Relaxed structures: CdZn2S2Se

In CdZn2S2Se, every Zn atom was replaced by Be, Mg or Hg. Each began in the structure of CdZn2S2Se, and the atoms and the lattice relaxed within its symmetry.

CdZn2S2Se (R3m), relaxed in PBEsol (VASP):
{"group": "R3m", "cell": {"a": 3.929, "c": 29.576}, "sites": [["Cd", "3a", 0, 0, 0.45], ["S", "3a", 0, 0, 0.3036], ["S", "3a", 0, 0, 0.5346], ["Se", "3a", 0, 0, 0.0761], ["Zn", "3a", 0, 0, 0.2251], ["Zn", "3a", 0, 0, 0.9938]]}

CdZn2S2Se (R3m), relaxed in r2SCAN-L (VASP):
{"group": "R3m", "cell": {"a": 3.959, "c": 29.876}, "sites": [["Cd", "3a", 0, 0, 0.5499], ["S", "3a", 0, 0, 0.4651], ["S", "3a", 0, 0, 0.6965], ["Se", "3a", 0, 0, 0.9243], ["Zn", "3a", 0, 0, 0.0063], ["Zn", "3a", 0, 0, 0.7746]]}

CdZn2S2Se (R3m), relaxed in vdW-DF-cx (SIESTA):
{"group": "R3m", "cell": {"a": 3.971, "c": 29.87}, "sites": [["Cd", "3a", 0, 0, 0.55], ["S", "3a", 0, 0, 0.4656], ["S", "3a", 0, 0, 0.6963], ["Se", "3a", 0, 0, 0.9235], ["Zn", "3a", 0, 0, 0.0062], ["Zn", "3a", 0, 0, 0.7751]]}

CdBe2S2Se (R3m), relaxed in r2SCAN (VASP):
{"group": "R3m", "cell": {"a": 3.685, "c": 28.499}, "sites": [["Be", "3a", 0, 0, 0.2291], ["Be", "3a", 0, 0, 0.9915], ["Cd", "3a", 0, 0, 0.4521], ["S", "3a", 0, 0, 0.3023], ["S", "3a", 0, 0, 0.5396], ["Se", "3a", 0, 0, 0.0688]]}

CdBe2S2Se (R3m), relaxed in r2SCAN-L (VASP):
{"group": "R3m", "cell": {"a": 3.675, "c": 28.57}, "sites": [["Be", "3a", 0, 0, 0.2293], ["Be", "3a", 0, 0, 0.9913], ["Cd", "3a", 0, 0, 0.4524], ["S", "3a", 0, 0, 0.3021], ["S", "3a", 0, 0, 0.54], ["Se", "3a", 0, 0, 0.0682]]}

CdMg2S2Se (R3m), relaxed in PBEsol (VASP):
{"group": "R3m", "cell": {"a": 4.104, "c": 30.104}, "sites": [["Cd", "3a", 0, 0, 0.5512], ["Mg", "3a", 0, 0, 0.0051], ["Mg", "3a", 0, 0, 0.7775], ["S", "3a", 0, 0, 0.4675], ["S", "3a", 0, 0, 0.696], ["Se", "3a", 0, 0, 0.9195]]}

CdMg2S2Se (R3m), relaxed in r2SCAN-L (VASP):
{"group": "R3m", "cell": {"a": 4.094, "c": 30.329}, "sites": [["Cd", "3a", 0, 0, 0.5508], ["Mg", "3a", 0, 0, 0.0054], ["Mg", "3a", 0, 0, 0.7766], ["S", "3a", 0, 0, 0.4668], ["S", "3a", 0, 0, 0.6962], ["Se", "3a", 0, 0, 0.921]]}

CdHg2S2Se (R3m), relaxed in PBEsol (VASP):
{"group": "R3m", "cell": {"a": 4.213, "c": 30.931}, "sites": [["Cd", "3a", 0, 0, 0.4474], ["Hg", "3a", 0, 0, 0.2218], ["Hg", "3a", 0, 0, 0.9972], ["S", "3a", 0, 0, 0.3044], ["S", "3a", 0, 0, 0.5292], ["Se", "3a", 0, 0, 0.0833]]}

CdHg2S2Se (R3m), relaxed in r2SCAN-L (VASP):
{"group": "R3m", "cell": {"a": 4.276, "c": 31.341}, "sites": [["Cd", "3a", 0, 0, 0.4472], ["Hg", "3a", 0, 0, 0.2217], ["Hg", "3a", 0, 0, 0.9974], ["S", "3a", 0, 0, 0.3045], ["S", "3a", 0, 0, 0.5288], ["Se", "3a", 0, 0, 0.0837]]}

CdHg2S2Se (R3m), relaxed in vdW-DF-cx (SIESTA):
{"group": "R3m", "cell": {"a": 4.25, "c": 31.034}, "sites": [["Cd", "3a", 0, 0, 0.4476], ["Hg", "3a", 0, 0, 0.2214], ["Hg", "3a", 0, 0, 0.9968], ["S", "3a", 0, 0, 0.3045], ["S", "3a", 0, 0, 0.5296], ["Se", "3a", 0, 0, 0.0834]]}
